Relaxed structures from a DFT study of interstitial Mg in BP (F-43m)

They can include metastable forms and reference structures, such as a clean host or a free molecule. Learned potentials proposed many of the starting structures, and made any amorphous part.

A periodic cell (B27MgP27, charge +2), relaxed in r2SCAN:
55
Lattice="-6.8043 0 6.8043 0 6.8043 6.8043 -6.8043 6.8043 0" pbc="T T T"
B -2.248 2.247 0.032
B -4.556 4.554 0.033
B -6.804 6.801 0.019
B -2.256 0.021 2.261
B -4.534 2.27 2.277
B -0.021 2.253 2.262
B -6.782 4.548 2.261
B -2.27 4.531 2.277
B -4.55 6.779 2.261
P -3.402 3.4 3.398
P -5.666 5.664 3.402
P -7.943 7.941 3.401
B -2.271 2.27 4.537
B -4.533 4.529 4.537
B -6.804 6.803 4.529
B -4.559 0.024 4.566
B -6.782 2.243 4.566
B -9.014 4.59 4.604
B -0.024 4.557 4.566
B -2.244 6.778 4.566
B -4.59 9.011 4.604
P -5.666 3.403 5.664
P -7.909 5.697 5.69
P -3.406 5.663 5.663
P -10.202 7.943 5.664
P -5.697 7.908 5.689
P -7.944 10.201 5.664
B -4.553 2.249 6.789
B -6.807 4.525 6.806
B -2.251 4.552 6.789
B -9.082 6.8 6.805
B -4.526 6.805 6.806
B -6.801 9.08 6.805
P -10.205 10.204 7.822
P -7.94 3.404 7.941
P -10.201 5.666 7.941
P -5.704 5.701 7.897
P -12.474 7.937 7.941
P -7.906 7.904 7.897
P -3.407 7.94 7.941
P -5.668 10.2 7.941
P -7.939 12.472 7.942
B -4.61 4.61 9.011
B -9.001 8.997 9.01
B -6.805 6.803 9.085
P -7.941 5.665 10.198
P -10.193 7.818 10.207
P -5.668 7.94 10.199
P -12.589 10.22 10.206
Mg -10.207 10.206 10.204
P -7.824 10.192 10.206
P -10.221 12.591 10.208
P -7.933 7.931 12.483
P -12.478 12.478 12.481
P -10.206 10.204 12.594

A periodic cell (B27MgP27), relaxed in r2SCAN:
55
Lattice="-6.8043 0 6.8043 0 6.8043 6.8043 -6.8043 6.8043 0" pbc="T T T"
B -2.252 2.251 0.028
B -4.552 4.55 0.028
B -6.804 6.802 0.014
B -2.248 0.026 2.265
B -0.026 2.246 2.265
B -4.532 2.271 2.276
B -2.272 4.529 2.275
B -6.778 4.555 2.266
B -4.557 6.775 2.265
P -3.402 3.4 3.398
P -5.67 5.668 3.403
P -7.938 7.936 3.402
B -4.535 4.532 4.545
B -6.804 6.803 4.546
B -9.073 9.072 4.544
B -4.552 0.021 4.564
B -6.783 2.25 4.564
B -9.003 4.601 4.613
B -0.022 4.55 4.564
B -2.251 6.781 4.564
B -4.602 9 4.61
P -5.668 3.402 5.664
P -7.909 5.697 5.689
P -3.405 5.665 5.663
P -10.203 7.94 5.664
P -5.697 7.908 5.688
P -7.941 10.202 5.664
B -4.553 2.248 6.8
B -6.808 4.526 6.814
B -2.251 4.552 6.8
B -9.081 6.799 6.813
B -4.527 6.805 6.814
B -6.8 9.08 6.813
P -10.205 10.203 7.826
P -7.941 3.399 7.932
P -10.205 5.665 7.933
P -5.699 5.697 7.899
P -12.478 7.933 7.936
P -7.91 7.909 7.898
P -3.402 7.94 7.933
P -5.667 10.204 7.932
P -7.935 12.476 7.937
B -4.613 4.609 9.032
B -8.999 8.997 9.03
B -6.805 6.803 9.087
P -7.943 5.664 10.194
P -10.207 7.817 10.195
P -5.666 7.941 10.194
P -12.591 10.206 10.194
Mg -10.207 10.206 10.21
P -7.822 10.206 10.195
P -10.206 12.593 10.196
P -7.937 7.935 12.472
P -12.475 12.473 12.47
P -10.204 10.206 12.571

A periodic cell (B27MgP27, charge +1, atomic moments summing to 0.3 μB), relaxed in r2SCAN:
55
Lattice="-6.8043 0 6.8043 0 6.8043 6.8043 -6.8043 6.8043 0" pbc="T T T"
B -2.25 2.248 0.03
B -4.554 4.552 0.03
B -6.804 6.802 0.017
B -2.252 0.023 2.264
B -0.023 2.25 2.265
B -4.533 2.27 2.276
B -2.271 4.53 2.276
B -6.78 4.551 2.264
B -4.553 6.777 2.264
P -3.402 3.4 3.398
P -5.669 5.667 3.401
P -7.939 7.938 3.401
B -4.535 4.531 4.541
B -6.804 6.803 4.539
B -9.074 9.073 4.54
B -4.555 0.023 4.565
B -6.782 2.247 4.565
B -9.011 4.596 4.61
B -0.023 4.553 4.565
B -2.248 6.779 4.565
B -4.596 9.007 4.61
P -5.667 3.403 5.665
P -7.911 5.696 5.688
P -3.406 5.664 5.664
P -10.202 7.941 5.664
P -5.697 7.909 5.688
P -7.942 10.201 5.665
B -4.553 2.249 6.795
B -6.808 4.525 6.81
B -2.251 4.552 6.795
B -9.081 6.799 6.809
B -4.527 6.806 6.81
B -6.801 9.079 6.809
P -10.206 10.205 7.824
P -7.94 3.402 7.936
P -10.204 5.665 7.936
P -5.701 5.699 7.897
P -12.476 7.935 7.939
P -7.908 7.906 7.897
P -3.405 7.94 7.936
P -5.668 10.202 7.936
P -7.937 12.474 7.94
B -4.61 4.611 9.021
B -8.999 8.995 9.021
B -6.804 6.803 9.085
P -7.941 5.664 10.197
P -10.199 7.817 10.201
P -5.667 7.94 10.197
P -12.589 10.212 10.201
Mg -10.207 10.205 10.205
P -7.823 10.198 10.2
P -10.214 12.591 10.201
P -7.935 7.933 12.476
P -12.477 12.476 12.475
P -10.207 10.204 12.582

A periodic cell (B64MgP64), relaxed in r2SCAN:
129
Lattice="-9.0723 0 9.0723 0 9.0723 9.0723 -9.0723 9.0723 0" pbc="T T T"
B -2.267 2.266 0.004
B -4.522 4.518 0.032
B -6.832 6.814 0.039
B -4.534 2.265 2.269
B -6.807 4.534 2.275
B -2.27 4.532 2.272
B -4.54 6.804 2.276
B -11.334 9.068 2.265
B -6.808 9.07 2.273
B -9.074 11.337 2.269
P -3.404 3.403 3.406
P -5.673 5.672 3.406
P -7.939 7.939 3.403
P -10.205 10.207 3.404
B -4.515 0.015 4.518
B -6.803 2.266 4.539
B -9.068 4.535 4.535
B -4.537 4.534 4.539
B -0.029 4.517 4.525
B -11.305 6.815 4.511
B -6.805 6.803 4.538
B -2.274 6.803 4.542
B -9.068 9.07 4.534
B -4.539 9.07 4.54
B -11.34 11.337 4.537
B -6.823 11.316 4.521
P -5.669 3.403 5.673
P -7.937 5.673 5.671
P -3.404 5.671 5.676
P -10.196 7.948 5.668
P -5.672 7.941 5.673
P -12.468 10.215 5.672
P -7.944 10.205 5.674
P -10.217 12.471 5.677
B -6.825 0.016 6.828
B -9.073 2.265 6.809
B -11.312 4.518 6.822
B -6.803 4.534 6.806
B -9.067 6.805 6.803
B -4.536 6.803 6.807
B -0.035 6.815 6.835
B -11.332 9.074 6.802
B -6.805 9.071 6.806
B -2.272 9.071 6.811
B -13.607 11.337 6.807
B -9.081 11.331 6.806
B -4.519 11.317 6.825
B -11.344 13.605 6.81
B -13.536 6.854 6.878
B -6.883 13.541 6.887
P -7.936 3.404 7.938
P -10.195 5.676 7.945
P -5.668 5.672 7.939
P -7.937 7.942 7.94
P -3.402 7.938 7.941
P -14.743 10.216 7.947
P -10.209 10.21 7.943
P -5.673 10.203 7.946
P -12.475 12.477 7.942
P -12.441 7.973 7.973
P -7.977 12.448 7.979
P -10.22 14.743 7.954
B -9.071 4.532 9.073
B -11.332 6.798 9.084
B -6.801 6.803 9.071
B -13.614 9.075 9.083
B -9.071 9.072 9.074
B -4.532 9.07 9.072
B -15.879 11.336 9.076
B -11.342 11.339 9.075
B -6.803 11.331 9.084
B -13.606 13.606 9.072
B -9.085 13.605 9.088
B -11.34 15.872 9.075
B -9.077 18.139 9.081
P -10.206 3.405 10.209
P -12.471 5.677 10.219
P -7.942 5.675 10.198
P -14.747 7.947 10.219
P -10.207 7.944 10.209
P -5.665 7.946 10.197
P -17.012 10.208 10.21
P -12.475 10.211 10.207
P -7.939 10.21 10.21
P -3.401 10.207 10.208
P -14.74 12.473 10.198
P -10.208 12.478 10.208
P -5.676 12.472 10.219
P -12.463 14.745 10.196
P -7.951 14.743 10.221
P -10.207 17.009 10.208
B -6.818 4.518 11.316
B -9.081 6.797 11.334
B -4.508 6.815 11.309
B -11.342 9.072 11.344
B -6.798 9.074 11.334
B -13.612 11.331 11.335
B -9.072 11.339 11.343
B -11.329 13.607 11.33
B -9.072 15.871 11.342
P -7.972 7.973 12.444
P -12.437 12.448 12.438
P -14.732 14.751 12.356
P -10.217 5.675 12.473
P -12.477 7.943 12.478
P -14.743 10.204 12.471
P -10.205 10.211 12.475
P -5.67 10.215 12.47
P -17.014 12.48 12.475
P -7.939 12.476 12.476
P -10.194 14.745 12.463
P -12.465 17.014 12.468
B -6.879 6.855 13.543
B -13.528 13.54 13.535
B -9.081 9.075 13.617
B -11.333 11.332 13.613
P -10.218 7.946 14.749
P -12.471 10.204 14.743
P -7.944 10.216 14.745
P -14.743 12.375 14.745
P -10.196 12.473 14.74
Mg -14.742 14.736 14.746
P -12.352 14.752 14.734
P -14.743 17.122 14.745
P -17.132 14.752 14.755
P -10.208 10.207 17.015
P -12.473 12.481 17.016
P -17.019 17.013 17.022
P -14.756 14.749 17.135

A periodic cell (B64MgP64, charge +1, atomic moments summing to 0.2 μB), relaxed in r2SCAN:
129
Lattice="-9.0723 0 9.0723 0 9.0723 9.0723 -9.0723 9.0723 0" pbc="T T T"
B -2.264 2.264 0.004
B -4.518 4.516 0.032
B -6.827 6.817 0.035
B -4.532 2.265 2.271
B -0.002 2.264 2.267
B -6.805 4.535 2.272
B -2.268 4.532 2.271
B -4.538 6.803 2.273
B -11.336 9.069 2.265
B -6.809 9.07 2.271
P -3.402 3.404 3.405
P -5.671 5.672 3.405
P -7.939 7.939 3.404
P -10.206 10.208 3.402
B -4.515 0.023 4.519
B -6.805 2.268 4.538
B -9.07 4.533 4.536
B -4.537 4.535 4.537
B -0.031 4.515 4.521
B -11.306 6.818 4.515
B -6.804 6.802 4.537
B -2.271 6.804 4.54
B -9.071 9.07 4.533
B -4.536 9.071 4.538
B -11.34 11.337 4.534
B -6.825 11.31 4.519
P -5.671 3.406 5.671
P -7.937 5.671 5.67
P -3.404 5.673 5.672
P -10.194 7.947 5.673
P -5.669 7.939 5.67
P -12.468 10.219 5.676
P -7.945 10.199 5.676
P -10.22 12.47 5.676
B -6.825 0.023 6.827
B -9.071 2.266 6.809
B -4.539 2.269 6.805
B -11.31 4.516 6.824
B -6.805 4.534 6.806
B -2.272 4.536 6.807
B -9.067 6.801 6.804
B -4.536 6.802 6.806
B -0.034 6.817 6.83
B -11.33 9.078 6.801
B -6.801 9.069 6.805
B -2.27 9.069 6.811
B -9.082 11.331 6.802
B -4.515 11.311 6.826
B -13.537 6.861 6.879
B -6.876 13.541 6.882
P -7.938 3.405 7.941
P -10.196 5.675 7.948
P -5.67 5.672 7.939
P -7.936 7.94 7.937
P -3.403 7.938 7.942
P -14.741 10.217 7.949
P -10.207 10.21 7.944
P -5.673 10.2 7.949
P -12.477 12.479 7.939
P -12.438 7.977 7.977
P -7.977 12.444 7.978
P -10.218 14.744 7.952
B -9.072 4.533 9.075
B -4.535 4.535 9.07
B -11.331 6.799 9.084
B -6.803 6.803 9.07
B -13.612 9.078 9.085
B -9.069 9.069 9.071
B -4.532 9.07 9.074
B -15.879 11.338 9.074
B -11.343 11.342 9.071
B -6.801 11.332 9.084
B -9.083 13.608 9.085
B -11.34 15.872 9.076
B -9.077 18.142 9.078
P -10.207 3.405 10.208
P -12.468 5.674 10.22
P -7.944 5.676 10.198
P -14.745 7.948 10.22
P -10.206 7.945 10.208
P -5.67 7.947 10.198
P -17.012 10.207 10.208
P -12.471 10.211 10.207
P -7.941 10.209 10.208
P -3.401 10.208 10.208
P -14.74 12.471 10.197
P -10.207 12.477 10.207
P -5.672 12.47 10.22
P -12.466 14.743 10.198
P -7.949 14.745 10.22
P -10.207 17.011 10.208
B -6.822 4.515 11.313
B -9.083 6.799 11.333
B -4.512 6.818 11.31
B -11.343 9.07 11.344
B -6.8 9.079 11.333
B -13.611 11.331 11.333
B -9.07 11.342 11.343
B -11.328 13.608 11.331
B -9.073 15.873 11.342
P -7.974 7.976 12.441
P -12.438 12.446 12.439
P -14.739 14.748 12.356
P -10.218 5.674 12.471
P -12.477 7.94 12.479
P -14.741 10.2 12.47
P -10.206 10.21 12.473
P -5.671 10.217 12.471
P -17.015 12.476 12.474
P -7.937 12.479 12.477
P -10.195 14.744 12.467
P -12.468 17.014 12.472
B -6.878 6.864 13.542
B -13.534 13.538 13.54
B -9.082 9.078 13.613
B -11.331 11.332 13.611
P -10.218 7.948 14.746
P -12.466 10.201 14.743
P -7.946 10.217 14.744
P -14.741 12.362 14.744
P -10.196 12.469 14.743
P -17.131 14.75 14.748
Mg -14.742 14.739 14.744
P -12.353 14.747 14.74
P -14.744 17.128 14.745
P -10.207 10.208 17.013
P -12.47 12.476 17.018
P -17.017 17.014 17.02
P -14.748 14.747 17.133

A periodic cell (B64MgP64, charge +2), relaxed in r2SCAN:
129
Lattice="-9.0723 0 9.0723 0 9.0723 9.0723 -9.0723 9.0723 0" pbc="T T T"
B -0.005 0.007 0.005
B -2.267 2.268 0.001
B -4.517 4.517 0.031
B -6.826 6.826 0.031
B -2.265 0.007 2.262
B -4.531 2.27 2.266
B -0.004 2.267 2.264
B -6.805 4.537 2.274
B -2.269 4.531 2.267
B -9.072 6.811 2.267
B -4.537 6.804 2.274
B -6.809 9.073 2.268
P -3.406 3.405 3.402
P -5.67 5.669 3.405
P -7.934 7.934 3.402
P -10.206 10.207 3.401
B -4.513 0.035 4.513
B -6.803 2.274 4.536
B -2.269 2.271 4.527
B -9.066 4.538 4.535
B -4.537 4.537 4.537
B -0.035 4.515 4.515
B -11.306 6.827 4.513
B -6.803 6.803 4.537
B -2.275 6.803 4.537
B -9.071 9.071 4.527
B -4.538 9.065 4.536
B -6.825 11.307 4.515
P -5.67 3.405 5.67
P -7.934 5.669 5.67
P -3.406 5.669 5.67
P -10.191 7.947 5.671
P -5.67 7.933 5.671
P -12.465 10.223 5.671
P -7.947 10.191 5.671
P -10.222 12.466 5.673
B -6.825 0.032 6.824
B -9.074 2.269 6.808
B -4.536 2.275 6.803
B -11.309 4.518 6.822
B -6.803 4.537 6.803
B -2.275 4.537 6.803
B -9.066 6.805 6.802
B -4.537 6.803 6.804
B -0.032 6.825 6.824
B -11.331 9.082 6.797
B -6.805 9.066 6.802
B -2.269 9.074 6.808
B -9.083 11.329 6.798
B -4.518 11.31 6.822
B -13.539 6.873 6.874
B -6.874 13.538 6.875
P -7.937 3.403 7.934
P -10.191 5.673 7.943
P -5.67 5.669 7.934
P -7.939 7.938 7.939
P -3.404 7.937 7.933
P -14.742 10.222 7.944
P -10.207 10.205 7.941
P -5.673 10.191 7.943
P -12.474 12.473 7.939
P -10.222 14.741 7.944
P -12.436 7.977 7.976
P -7.979 12.435 7.977
B -6.811 2.27 9.071
B -9.072 4.531 9.07
B -4.537 4.537 9.066
B -11.332 6.797 9.08
B -6.803 6.803 9.066
B -2.269 6.811 9.07
B -13.617 9.082 9.08
B -9.072 9.071 9.073
B -4.531 9.072 9.069
B -11.341 11.341 9.073
B -6.798 11.331 9.08
B -9.082 13.617 9.081
P -10.207 3.402 10.204
P -12.469 5.673 10.22
P -7.946 5.672 10.19
P -14.741 7.944 10.221
P -10.207 7.937 10.205
P -5.671 7.946 10.19
P -17.011 10.208 10.207
P -12.474 10.203 10.205
P -7.938 10.206 10.206
P -3.403 10.207 10.203
P -14.741 12.467 10.191
P -10.204 12.472 10.205
P -5.674 12.468 10.22
P -12.466 14.741 10.19
P -7.945 14.741 10.221
P -10.207 17.011 10.206
B -6.824 4.517 11.308
B -9.081 6.798 11.331
B -4.515 6.825 11.306
B -11.34 9.072 11.341
B -6.798 9.081 11.33
B -13.614 11.331 11.329
B -9.072 11.34 11.341
B -11.33 13.615 11.329
P -7.976 7.976 12.436
P -12.434 12.435 12.434
P -14.742 14.744 12.353
P -10.221 5.672 12.465
P -12.473 7.938 12.474
P -14.74 10.192 12.466
P -10.206 10.205 12.474
P -5.672 10.221 12.465
P -17.014 12.47 12.47
P -7.939 12.473 12.474
P -10.192 14.74 12.465
P -12.468 17.017 12.467
B -6.875 6.873 13.54
B -13.537 13.537 13.539
B -9.081 9.081 13.616
B -11.331 11.331 13.615
P -10.222 7.944 14.74
P -12.469 10.192 14.739
P -7.945 10.222 14.74
P -14.744 12.357 14.74
P -10.192 12.468 14.739
P -17.133 14.741 14.741
Mg -14.743 14.744 14.742
P -12.354 14.746 14.74
P -14.741 17.135 14.74
P -10.208 10.207 17.011
P -12.472 12.472 17.011
P -17.018 17.018 17.016
P -14.743 14.744 17.129

A periodic cell (B27MgP27, charge +2), relaxed in HSE06:
55
Lattice="-6.8043 0 6.8043 0 6.8043 6.8043 -6.8043 6.8043 0" pbc="T T T"
B -2.248 2.247 0.032
B -4.556 4.554 0.033
B -6.804 6.801 0.019
B -2.256 0.021 2.261
B -4.534 2.27 2.277
B -0.021 2.253 2.262
B -6.782 4.548 2.261
B -2.27 4.531 2.277
B -4.55 6.779 2.261
P -3.402 3.4 3.398
P -5.666 5.664 3.402
P -7.943 7.941 3.401
B -2.271 2.27 4.537
B -4.533 4.529 4.537
B -6.804 6.803 4.529
B -4.559 0.024 4.566
B -6.782 2.243 4.566
B -9.014 4.59 4.604
B -0.024 4.557 4.566
B -2.244 6.778 4.566
B -4.59 9.011 4.604
P -5.666 3.403 5.664
P -7.909 5.697 5.69
P -3.406 5.663 5.663
P -10.202 7.943 5.664
P -5.697 7.908 5.689
P -7.944 10.201 5.664
B -4.553 2.249 6.789
B -6.807 4.525 6.806
B -2.251 4.552 6.789
B -9.082 6.8 6.805
B -4.526 6.805 6.806
B -6.801 9.08 6.805
P -10.205 10.204 7.822
P -7.94 3.404 7.941
P -10.201 5.666 7.941
P -5.704 5.701 7.897
P -12.474 7.937 7.941
P -7.906 7.904 7.897
P -3.407 7.94 7.941
P -5.668 10.2 7.941
P -7.939 12.472 7.942
B -4.61 4.61 9.011
B -9.001 8.997 9.01
B -6.805 6.803 9.085
P -7.941 5.665 10.198
P -10.193 7.818 10.207
P -5.668 7.94 10.199
P -12.589 10.22 10.206
Mg -10.207 10.206 10.204
P -7.824 10.192 10.206
P -10.221 12.591 10.208
P -7.933 7.931 12.483
P -12.478 12.478 12.481
P -10.206 10.204 12.594

A periodic cell (B27MgP27, charge +1, net moment 1 μB), relaxed in HSE06:
55
Lattice="-6.8043 0 6.8043 0 6.8043 6.8043 -6.8043 6.8043 0" pbc="T T T"
B -2.252 2.251 0.027
B -4.552 4.549 0.026
B -6.805 6.803 0.016
B -2.25 0.023 2.265
B -0.023 2.249 2.264
B -4.533 2.27 2.274
B -2.271 4.531 2.274
B -6.782 4.551 2.265
B -4.553 6.778 2.265
P -3.402 3.4 3.399
P -5.67 5.667 3.401
P -7.938 7.938 3.402
B -4.534 4.533 4.541
B -6.804 6.802 4.539
B -9.074 9.072 4.541
B -4.554 0.019 4.561
B -6.784 2.249 4.562
B -9.012 4.597 4.609
B -0.019 4.551 4.561
B -2.251 6.781 4.561
B -4.597 9.008 4.61
P -5.668 3.403 5.664
P -7.911 5.695 5.687
P -3.404 5.665 5.666
P -10.204 7.939 5.665
P -5.697 7.91 5.687
P -7.94 10.203 5.664
B -4.551 2.252 6.795
B -6.807 4.527 6.809
B -2.253 4.548 6.795
B -9.08 6.8 6.81
B -4.529 6.806 6.809
B -6.801 9.078 6.81
P -10.207 10.204 7.832
P -7.94 3.401 7.936
P -10.206 5.666 7.936
P -5.697 5.696 7.902
P -12.474 7.935 7.939
P -7.91 7.909 7.902
P -3.403 7.939 7.936
P -5.668 10.205 7.936
P -7.938 12.473 7.939
B -4.608 4.608 9.026
B -9 8.998 9.025
B -6.804 6.802 9.084
P -7.942 5.664 10.199
P -10.203 7.824 10.201
P -5.667 7.941 10.199
P -12.585 10.208 10.201
Mg -10.206 10.205 10.208
P -7.828 10.201 10.202
P -10.21 12.586 10.2
P -7.937 7.934 12.475
P -12.477 12.476 12.477
P -10.206 10.204 12.573

A periodic cell (B27MgP27), relaxed in HSE06:
55
Lattice="-6.8043 0 6.8043 0 6.8043 6.8043 -6.8043 6.8043 0" pbc="T T T"
B -2.253 2.252 0.025
B -4.551 4.548 0.024
B -6.804 6.804 0.013
B -2.247 0.025 2.267
B -0.024 2.247 2.265
B -4.533 2.27 2.274
B -2.272 4.531 2.274
B -6.781 4.554 2.267
B -4.556 6.777 2.268
P -3.402 3.4 3.398
P -5.672 5.669 3.4
P -7.936 7.936 3.401
B -4.535 4.534 4.543
B -6.804 6.802 4.547
B -9.073 9.071 4.544
B -4.549 0.018 4.56
B -6.784 2.254 4.561
B -0.019 4.548 4.561
B -9.006 4.601 4.612
B -2.255 6.781 4.561
B -4.602 9.002 4.611
P -5.668 3.404 5.665
P -7.912 5.694 5.687
P -3.405 5.666 5.667
P -10.204 7.938 5.665
P -5.697 7.91 5.686
P -7.939 10.202 5.665
B -4.551 2.251 6.8
B -6.808 4.527 6.813
B -2.252 4.549 6.801
B -9.079 6.799 6.814
B -4.529 6.806 6.813
B -6.8 9.078 6.814
P -10.206 10.205 7.835
P -7.941 3.399 7.932
P -10.208 5.665 7.932
P -5.695 5.693 7.902
P -12.476 7.933 7.937
P -7.913 7.911 7.903
P -3.4 7.939 7.932
P -5.667 10.207 7.932
P -7.936 12.476 7.937
B -4.61 4.607 9.035
B -9.001 8.998 9.034
B -6.804 6.802 9.084
P -7.941 5.665 10.197
P -10.209 7.824 10.196
P -5.667 7.941 10.197
P -12.586 10.202 10.195
Mg -10.207 10.205 10.21
P -7.829 10.207 10.196
P -10.203 12.586 10.195
P -7.939 7.936 12.468
P -12.475 12.474 12.47
P -10.204 10.204 12.563

A periodic cell (B27MgP27, charge +2), relaxed in DD-RSH-CAM:
55
Lattice="-6.8043 0 6.8043 0 6.8043 6.8043 -6.8043 6.8043 0" pbc="T T T"
B -2.248 2.247 0.032
B -4.556 4.554 0.033
B -6.804 6.801 0.019
B -2.256 0.021 2.261
B -4.534 2.27 2.277
B -0.021 2.253 2.262
B -6.782 4.548 2.261
B -2.27 4.531 2.277
B -4.55 6.779 2.261
P -3.402 3.4 3.398
P -5.666 5.664 3.402
P -7.943 7.941 3.401
B -2.271 2.27 4.537
B -4.533 4.529 4.537
B -6.804 6.803 4.529
B -4.559 0.024 4.566
B -6.782 2.243 4.566
B -9.014 4.59 4.604
B -0.024 4.557 4.566
B -2.244 6.778 4.566
B -4.59 9.011 4.604
P -5.666 3.403 5.664
P -7.909 5.697 5.69
P -3.406 5.663 5.663
P -10.202 7.943 5.664
P -5.697 7.908 5.689
P -7.944 10.201 5.664
B -4.553 2.249 6.789
B -6.807 4.525 6.806
B -2.251 4.552 6.789
B -9.082 6.8 6.805
B -4.526 6.805 6.806
B -6.801 9.08 6.805
P -10.205 10.204 7.822
P -7.94 3.404 7.941
P -10.201 5.666 7.941
P -5.704 5.701 7.897
P -12.474 7.937 7.941
P -7.906 7.904 7.897
P -3.407 7.94 7.941
P -5.668 10.2 7.941
P -7.939 12.472 7.942
B -4.61 4.61 9.011
B -9.001 8.997 9.01
B -6.805 6.803 9.085
P -7.941 5.665 10.198
P -10.193 7.818 10.207
P -5.668 7.94 10.199
P -12.589 10.22 10.206
Mg -10.207 10.206 10.204
P -7.824 10.192 10.206
P -10.221 12.591 10.208
P -7.933 7.931 12.483
P -12.478 12.478 12.481
P -10.206 10.204 12.594

A periodic cell (B27MgP27, charge +1, net moment 1 μB), relaxed in DD-RSH-CAM:
55
Lattice="-6.8043 0 6.8043 0 6.8043 6.8043 -6.8043 6.8043 0" pbc="T T T"
B -2.25 2.248 0.03
B -4.554 4.552 0.03
B -6.804 6.802 0.017
B -2.252 0.023 2.264
B -0.023 2.25 2.265
B -4.533 2.27 2.276
B -2.271 4.53 2.276
B -6.78 4.551 2.264
B -4.553 6.777 2.264
P -3.402 3.4 3.398
P -5.669 5.667 3.401
P -7.939 7.938 3.401
B -4.535 4.531 4.541
B -6.804 6.803 4.539
B -9.074 9.073 4.54
B -4.555 0.023 4.565
B -6.782 2.247 4.565
B -9.011 4.596 4.61
B -0.023 4.553 4.565
B -2.248 6.779 4.565
B -4.596 9.007 4.61
P -5.667 3.403 5.665
P -7.911 5.696 5.688
P -3.406 5.664 5.664
P -10.202 7.941 5.664
P -5.697 7.909 5.688
P -7.942 10.201 5.665
B -4.553 2.249 6.795
B -6.808 4.525 6.81
B -2.251 4.552 6.795
B -9.081 6.799 6.809
B -4.527 6.806 6.81
B -6.801 9.079 6.809
P -10.206 10.205 7.824
P -7.94 3.402 7.936
P -10.204 5.665 7.936
P -5.701 5.699 7.897
P -12.476 7.935 7.939
P -7.908 7.906 7.897
P -3.405 7.94 7.936
P -5.668 10.202 7.936
P -7.937 12.474 7.94
B -4.61 4.611 9.021
B -8.999 8.995 9.021
B -6.804 6.803 9.085
P -7.941 5.664 10.197
P -10.199 7.817 10.201
P -5.667 7.94 10.197
P -12.589 10.212 10.201
Mg -10.207 10.205 10.205
P -7.823 10.198 10.2
P -10.214 12.591 10.201
P -7.935 7.933 12.476
P -12.477 12.476 12.475
P -10.207 10.204 12.582

A periodic cell (B27MgP27), relaxed in DD-RSH-CAM:
55
Lattice="-6.8043 0 6.8043 0 6.8043 6.8043 -6.8043 6.8043 0" pbc="T T T"
B -2.252 2.251 0.028
B -4.552 4.55 0.028
B -6.804 6.802 0.014
B -2.248 0.026 2.265
B -0.026 2.246 2.265
B -4.532 2.271 2.276
B -2.272 4.529 2.275
B -6.778 4.555 2.266
B -4.557 6.775 2.265
P -3.402 3.4 3.398
P -5.67 5.668 3.403
P -7.938 7.936 3.402
B -4.535 4.532 4.545
B -6.804 6.803 4.546
B -9.073 9.072 4.544
B -4.552 0.021 4.564
B -6.783 2.25 4.564
B -9.003 4.601 4.613
B -0.022 4.55 4.564
B -2.251 6.781 4.564
B -4.602 9 4.61
P -5.668 3.402 5.664
P -7.909 5.697 5.689
P -3.405 5.665 5.663
P -10.203 7.94 5.664
P -5.697 7.908 5.688
P -7.941 10.202 5.664
B -4.553 2.248 6.8
B -6.808 4.526 6.814
B -2.251 4.552 6.8
B -9.081 6.799 6.813
B -4.527 6.805 6.814
B -6.8 9.08 6.813
P -10.205 10.203 7.826
P -7.941 3.399 7.932
P -10.205 5.665 7.933
P -5.699 5.697 7.899
P -12.478 7.933 7.936
P -7.91 7.909 7.898
P -3.402 7.94 7.933
P -5.667 10.204 7.932
P -7.935 12.476 7.937
B -4.613 4.609 9.032
B -8.999 8.997 9.03
B -6.805 6.803 9.087
P -7.943 5.664 10.194
P -10.207 7.817 10.195
P -5.666 7.941 10.194
P -12.591 10.206 10.194
Mg -10.207 10.206 10.21
P -7.822 10.206 10.195
P -10.206 12.593 10.196
P -7.937 7.935 12.472
P -12.475 12.473 12.47
P -10.204 10.206 12.571
